Relaxed structures: AlInGa2Sb4

In AlInGa2Sb4, every Ga atom was replaced by B or Au. Each began in the structure of AlInGa2Sb4, and the atoms and the lattice relaxed within its symmetry.

AlInGa2Sb4 (P222), relaxed in PBEsol (VASP):
{"group": "P222", "cell": {"a": 3.106, "b": 7.833, "c": 7.874}, "sites": [["Al", "1c", 0, 0.5, 0], ["Ga", "1b", 0.5, 0, 0], ["Ga", "1d", 0, 0, 0.5], ["In", "1h", 0.5, 0.5, 0.5], ["Sb", "4u", 0.2364, 0.2444, 0.2379]]}

AlInGa2Sb4 (P222), relaxed in r2SCAN (VASP):
{"group": "P222", "cell": {"a": 3.157, "b": 7.87, "c": 7.924}, "sites": [["Al", "1c", 0, 0.5, 0], ["Ga", "1b", 0.5, 0, 0], ["Ga", "1d", 0, 0, 0.5], ["In", "1h", 0.5, 0.5, 0.5], ["Sb", "4u", 0.2377, 0.2455, 0.2368]]}

AlInGa2Sb4 (P222), relaxed in optB88-vdW (SIESTA):
{"group": "P222", "cell": {"a": 3.229, "b": 8.062, "c": 8.139}, "sites": [["Al", "1c", 0, 0.5, 0], ["Ga", "1b", 0.5, 0, 0], ["Ga", "1d", 0, 0, 0.5], ["In", "1h", 0.5, 0.5, 0.5], ["Sb", "4u", 0.2378, 0.2495, 0.2349]]}

AlInAu2Sb4 (P222), unstable to distortion according to a learned potential, relaxed in r2SCAN (VASP):
{"group": "P222", "cell": {"a": 3.18, "b": 7.751, "c": 7.818}, "sites": [["Al", "1c", 0, 0.5, 0], ["Au", "1b", 0.5, 0, 0], ["Au", "1d", 0, 0, 0.5], ["In", "1h", 0.5, 0.5, 0.5], ["Sb", "4u", 0.2293, 0.2404, 0.2408]]}

AlInAu2Sb4 (P222), unstable to distortion according to a learned potential, relaxed in optB88-vdW (SIESTA):
{"group": "P222", "cell": {"a": 3.211, "b": 7.904, "c": 8.033}, "sites": [["Al", "1c", 0, 0.5, 0], ["Au", "1b", 0.5, 0, 0], ["Au", "1d", 0, 0, 0.5], ["In", "1h", 0.5, 0.5, 0.5], ["Sb", "4u", 0.2203, 0.2406, 0.24]]}

AlInAu2Sb4 (P222), held on the lattice of AlInGa2Sb4, relaxed in PBEsol (VASP):
{"group": "P222", "cell": {"a": 3.106, "b": 7.832, "c": 7.875}, "sites": [["Al", "1c", 0, 0.5, 0], ["Au", "1b", 0.5, 0, 0], ["Au", "1d", 0, 0, 0.5], ["In", "1h", 0.5, 0.5, 0.5], ["Sb", "4u", 0.2188, 0.2355, 0.241]]}

AlInAu2Sb4 (P222), held on the lattice of AlInGa2Sb4, relaxed in r2SCAN (VASP):
{"group": "P222", "cell": {"a": 3.157, "b": 7.87, "c": 7.925}, "sites": [["Al", "1c", 0, 0.5, 0], ["Au", "1b", 0.5, 0, 0], ["Au", "1d", 0, 0, 0.5], ["In", "1h", 0.5, 0.5, 0.5], ["Sb", "4u", 0.2307, 0.2395, 0.2402]]}

AlInAu2Sb4 (P222), held on the lattice of AlInGa2Sb4, relaxed in optB88-vdW (SIESTA):
{"group": "P222", "cell": {"a": 3.23, "b": 8.06, "c": 8.139}, "sites": [["Al", "1c", 0, 0.5, 0], ["Au", "1b", 0.5, 0, 0], ["Au", "1d", 0, 0, 0.5], ["In", "1h", 0.5, 0.5, 0.5], ["Sb", "4u", 0.2185, 0.2389, 0.2395]]}
